Relaxed structures: Rb2NaAsF6

One point defect at a time was put into Rb2NaAsF6: Na vacancy; As vacancy; Na-on-Rb antisite. The perfect cell has 40 atoms. Its lattice was held, and the atoms relaxed.

Rb2NaAsF6 (Fm-3m), relaxed in PBEsol:
{"group": "Fm-3m", "cell": {"a": 8.648}, "sites": [["As", "4b", 0, 0, 0.5], ["F", "24e", 0, 0, 0.2626], ["Na", "4a", 0, 0, 0], ["Rb", "8c", 0.25, 0.25, 0.25]]}

A neutral Na vacancy in Rb2NaAsF6 (Fm-3m), 40-atom cell, spin-polarized, relaxed in PBEsol:
{"group": "Pm-3m", "cell": {"a": 8.648}, "sites": [["As", "1b", 0.5, 0.5, 0.5], ["As", "3d", 0, 0, 0.5], ["F", "6e", 0, 0, 0.2732], ["F", "6f", 0.2621, 0.5, 0.5], ["F", "12h", 0, 0.2345, 0.5], ["Na", "3c", 0, 0.5, 0.5], ["Rb", "8g", 0.2437, 0.2437, 0.2437]]}

A neutral As vacancy in Rb2NaAsF6 (Fm-3m), 40-atom cell, spin-polarized, relaxed in PBEsol:
39
Lattice="-8.6484 0 0 0 0 -8.6484 0 -8.6484 0" pbc="T T T"
As -4.332 -8.646 -8.642
Na -0.008 -8.646 -8.642
F -6.069 -8.426 -8.579
F -4.116 -6.905 -8.645
F -0.193 -6.225 -8.646
F -6.752 -4.498 -8.64
Na -4.332 -4.322 -8.642
As -0.008 -4.322 -8.642
F -1.912 -4.146 -8.645
F -8.471 -2.419 -8.639
F -4.548 -1.739 -8.64
F -4.27 -0.003 -6.892
F -0.009 -4.325 -6.743
F -4.321 -4.322 -6.621
F -0.107 -8.646 -6.397
Rb -6.256 -6.186 -6.1
Rb -2.372 -6.187 -6.098
Rb -6.276 -2.468 -6.103
Rb -2.389 -2.449 -6.096
F -6.606 -8.644 -4.405
Na -4.332 -8.646 -4.318
As -0.008 -8.646 -4.318
F -4.322 -6.605 -4.317
F -0.008 -6.603 -4.317
F -6.604 -4.328 -4.319
F -2.06 -4.316 -4.317
Na -0.008 -4.322 -4.318
F -4.342 -2.039 -4.319
F -0.007 -2.041 -4.319
F -2.057 0 -4.231
Rb -6.274 -6.195 -2.54
Rb -2.388 -6.176 -2.533
Rb -6.292 -2.457 -2.538
Rb -2.408 -2.459 -2.536
F -8.556 -8.647 -2.239
F -4.343 -4.322 -2.015
F -0.006 -4.319 -1.893
F -4.394 -8.641 -1.744
F -2.595 -0.218 -0.058

A neutral Na-on-Rb antisite in Rb2NaAsF6 (Fm-3m), 40-atom cell, relaxed in PBEsol:
{"group": "P-42m", "cell": {"a": 8.648, "c": 8.648}, "sites": [["As", "4n", 0.2554, 0.2554, 0.7465], ["F", "4n", 0.2403, 0.2403, 0.9741], ["F", "4n", 0.3055, 0.3055, 0.5099], ["F", "8o", 0.0024, 0.2638, 0.7344], ["F", "8o", 0.2574, 0.4771, 0.7783], ["Na", "1b", 0.5, 0.5, 0.5], ["Na", "4n", 0.2565, 0.2565, 0.2544], ["Rb", "1a", 0, 0, 0], ["Rb", "1c", 0, 0, 0.5], ["Rb", "1d", 0.5, 0.5, 0], ["Rb", "2e", 0, 0.5, 0], ["Rb", "2f", 0, 0.5, 0.5]]}
